Computed properties of Ti6Fe5Al (Immm)

Ti6Fe5Al was modelled from Ti6Mn5Al (Immm) by replacing Mn by Fe.

Quantum ESPRESSO relaxed the cell in PBEsol, with GBRV 1.5 ultrasoft PBEsol pseudopotentials, cutoffs of 40 Ry for the orbitals and 320 Ry for the density, and Gaussian smearing of 0.1 eV. That geometry also served for r2SCAN (VASP) and MS-PBEl (VASP). A copy was also relaxed with the machine-learned potential SevenNet-0.

Computing times, on virtual CPUs of a shared Intel Xeon server
Method | k-points | One run
PBEsol (Quantum ESPRESSO) | 8×8×8 | 3.6 min on 16 CPUs
r2SCAN (VASP) | 8×8×8 | not given
MS-PBEl (VASP) | 8×8×8 | not given
SevenNet-0 | n/a | under 1 s on 1 CPU
One run is the wall time to compute the 12-atom cell from scratch, at fixed geometry with those k-points, plus any analysis of its bands, orbitals and charges, which differs between methods.

The properties listed below are for a state with no moment on Fe. MS-PBEl is a meta-GGA “made simple”, meant for molecules on metals. The density of states is a broadened average over interpolated bands, and can be 20% or more from the value at the Fermi level itself.

Property | Method and value
Formation energy (eV/atom) | PBEsol gives −0.398, SevenNet-0 gives −0.478
Volume per atom (Å³) | PBEsol gives 12.91, SevenNet-0 gives 13.39
Bulk modulus (GPa) | SevenNet-0 gives 181
Density of states within 0.4 eV of E_F (states/eV per atom) | PBEsol gives 0.85, r2SCAN gives 0.71, MS-PBEl gives 0.58

It has no band gap in PBEsol, and the states at the Fermi level are mainly Fe d and Ti d.

At 0 K, SevenNet-0 finds no imaginary vibration in a supercell of 48 atoms.

The crystal is orthorhombic, Immm (No. 71), with a = 4.167 Å, b = 5.955 Å, c = 12.491 Å. Its sites are Al 2c (0, 0, 1/2); Ti 4g (0, 0.236, 0), 8l (0, 0.256, 0.3285); Fe 2b (1/2, 0, 0), 4i (0, 0, 0.1685), 4j (0, 1/2, 0.1629).